Relaxed structures: Hf4AuGaN2

Films of Hf4AuGaN2 with (11-20) faces were cut to different thicknesses. Each has the bulk's composition, and bare surfaces. The in-plane lattice was held at the bulk's, and all atoms relaxed.

The (11-20) surface of Hf4AuGaN2 (P-6m2), 4.8 Å film, relaxed in r2SCAN:
24
Lattice="13.8265 0 0 0 5.5961 0 0 0 16.2082" pbc="T T F"
Au 0 2.655 6.252
Hf 2.271 0.774 6.52
Hf 11.556 0.774 6.52
Hf 4.496 2.86 6.575
Hf 9.331 2.86 6.575
N 3.395 4.645 6.634
N 10.431 4.645 6.634
Ga 6.913 1.375 6.71
Au 0 0.088 8.104
N 3.334 1.806 8.104
N 10.492 1.806 8.104
Hf 2.032 3.688 8.104
Hf 11.795 3.688 8.104
Ga 6.913 3.755 8.104
Hf 4.731 5.574 8.104
Hf 9.095 5.574 8.104
Ga 6.913 1.375 9.498
Hf 4.496 2.86 9.634
Hf 9.331 2.86 9.634
N 3.395 4.645 9.574
N 10.431 4.645 9.574
Hf 2.271 0.774 9.688
Hf 11.556 0.774 9.688
Au 0 2.655 9.956

The (11-20) surface of Hf4AuGaN2 (P-6m2), 4.8 Å film, relaxed in PBEsol:
24
Lattice="13.7617 0 0 0 5.5583 0 0 0 16.2082" pbc="T T F"
Au 0 2.67 6.282
Hf 2.241 0.77 6.543
Hf 11.521 0.77 6.543
Hf 4.485 2.842 6.603
Hf 9.277 2.842 6.603
N 3.375 4.611 6.623
N 10.387 4.611 6.623
Ga 6.881 1.327 6.72
Au 0 0.08 8.104
N 3.315 1.795 8.104
N 10.447 1.795 8.104
Hf 2.028 3.654 8.104
Hf 11.734 3.654 8.104
Ga 6.881 3.753 8.104
Hf 4.677 5.541 8.104
Hf 9.084 5.541 8.104
Ga 6.881 1.327 9.488
Hf 4.485 2.842 9.606
Hf 9.277 2.842 9.606
N 3.375 4.611 9.585
N 10.387 4.611 9.585
Hf 2.241 0.77 9.665
Hf 11.521 0.77 9.665
Au 0 2.67 9.926

The (11-20) surface of Hf4AuGaN2 (P-6m2), 6.4 Å film, relaxed in r2SCAN:
32
Lattice="13.8265 0 0 0 5.5961 0 0 0 17.8123" pbc="T T F"
Hf 2.341 0.773 6.447
Hf 11.485 0.773 6.447
Au 0 2.656 6.392
Hf 4.524 2.88 6.551
Hf 9.303 2.88 6.551
N 3.415 4.633 6.653
N 10.412 4.633 6.653
Ga 6.913 1.383 7.153
Au 0 5.566 7.707
Ga 6.913 3.908 7.79
N 3.333 1.819 8.067
N 10.494 1.819 8.067
Hf 2.061 3.689 8.128
Hf 11.765 3.689 8.128
Hf 4.666 5.565 8.165
Hf 9.161 5.565 8.165
Hf 4.666 2.767 9.647
Hf 9.161 2.767 9.647
Hf 2.061 0.89 9.684
Hf 11.765 0.89 9.684
N 3.333 4.617 9.745
N 10.494 4.617 9.745
Ga 6.913 1.109 10.022
Au 0 2.768 10.105
Ga 6.913 4.181 10.659
N 3.415 1.835 11.159
N 10.412 1.835 11.159
Hf 4.524 0.082 11.261
Hf 9.303 0.082 11.261
Hf 2.341 3.571 11.365
Hf 11.485 3.571 11.365
Au 0 5.454 11.42

The (11-20) surface of Hf4AuGaN2 (P-6m2), 6.4 Å film, relaxed in PBEsol:
32
Lattice="13.7617 0 0 0 5.5583 0 0 0 17.8123" pbc="T T F"
Hf 2.334 0.777 6.475
Hf 11.428 0.777 6.475
Au 0 2.609 6.533
Hf 4.521 2.861 6.571
Hf 9.241 2.861 6.571
N 3.413 4.605 6.646
N 10.348 4.605 6.646
Ga 6.881 1.35 7.136
Au 0 5.494 7.698
Ga 6.881 3.877 7.819
N 3.345 1.816 8.07
N 10.417 1.816 8.07
Hf 2.089 3.676 8.146
Hf 11.673 3.676 8.146
Hf 4.645 5.537 8.17
Hf 9.116 5.537 8.17
Hf 4.645 2.758 9.643
Hf 9.116 2.758 9.643
Hf 2.089 0.897 9.666
Hf 11.673 0.897 9.666
N 3.345 4.596 9.743
N 10.417 4.596 9.743
Ga 6.881 1.098 9.993
Au 0 2.715 10.114
Ga 6.881 4.129 10.676
Hf 4.521 0.082 11.241
Hf 9.241 0.082 11.241
N 3.413 1.826 11.166
N 10.348 1.826 11.166
Hf 2.334 3.556 11.337
Hf 11.428 3.556 11.337
Au 0 5.388 11.28

The (11-20) surface of Hf4AuGaN2 (P-6m2), 8.0 Å film, relaxed in r2SCAN:
40
Lattice="13.8265 0 0 0 5.5961 0 0 0 19.4164" pbc="T T F"
Au 0 2.744 6.267
Hf 2.246 0.795 6.505
Hf 11.581 0.795 6.505
Hf 4.534 2.897 6.549
Hf 9.293 2.897 6.549
N 3.38 4.654 6.621
N 10.446 4.654 6.621
Ga 6.913 1.375 6.975
Ga 6.913 3.876 7.832
Au 0 0.047 8.023
N 3.383 1.872 8.053
N 10.444 1.872 8.053
Hf 2.077 3.692 8.086
Hf 11.75 3.692 8.086
Hf 4.674 5.589 8.065
Hf 9.152 5.589 8.065
Ga 6.913 0.508 9.708
Hf 2.266 0.908 9.708
Hf 11.56 0.908 9.708
Au 0 2.61 9.708
Hf 4.723 2.794 9.708
Hf 9.104 2.794 9.708
N 3.402 4.595 9.708
N 10.425 4.595 9.708
Hf 2.077 3.692 11.33
Hf 11.75 3.692 11.33
Au 0 0.047 11.394
N 3.383 1.872 11.364
N 10.444 1.872 11.364
Hf 4.674 5.589 11.352
Hf 9.152 5.589 11.352
Ga 6.913 3.876 11.585
Ga 6.913 1.375 12.441
N 3.38 4.654 12.796
N 10.446 4.654 12.796
Hf 2.246 0.795 12.911
Hf 11.581 0.795 12.911
Hf 4.534 2.897 12.867
Hf 9.293 2.897 12.867
Au 0 2.744 13.149

The (11-20) surface of Hf4AuGaN2 (P-6m2), 8.0 Å film, relaxed in PBEsol:
40
Lattice="13.7617 0 0 0 5.5583 0 0 0 19.4164" pbc="T T F"
Au 0 2.739 6.344
Hf 2.22 0.788 6.545
Hf 11.542 0.788 6.545
Hf 4.521 2.881 6.575
Hf 9.24 2.881 6.575
N 3.372 4.627 6.613
N 10.389 4.627 6.613
Ga 6.881 1.313 6.915
Ga 6.881 3.833 7.871
Au 0 0.042 8.073
N 3.382 1.852 8.062
N 10.38 1.852 8.062
Hf 2.095 3.664 8.107
Hf 11.667 3.664 8.107
Hf 4.652 5.552 8.075
Hf 9.11 5.552 8.075
Ga 6.881 0.624 9.708
Hf 2.265 0.902 9.708
Hf 11.496 0.902 9.708
Au 0 2.603 9.708
Hf 4.692 2.77 9.708
Hf 9.07 2.77 9.708
N 3.409 4.571 9.708
N 10.353 4.571 9.708
Au 0 0.042 11.343
Hf 2.095 3.664 11.31
Hf 11.667 3.664 11.31
Hf 4.652 5.552 11.341
Hf 9.11 5.552 11.341
N 3.382 1.852 11.355
N 10.38 1.852 11.355
Ga 6.881 3.833 11.546
Ga 6.881 1.313 12.502
Hf 4.521 2.881 12.841
Hf 9.24 2.881 12.841
N 3.372 4.627 12.804
N 10.389 4.627 12.804
Hf 2.22 0.788 12.872
Hf 11.542 0.788 12.872
Au 0 2.739 13.073
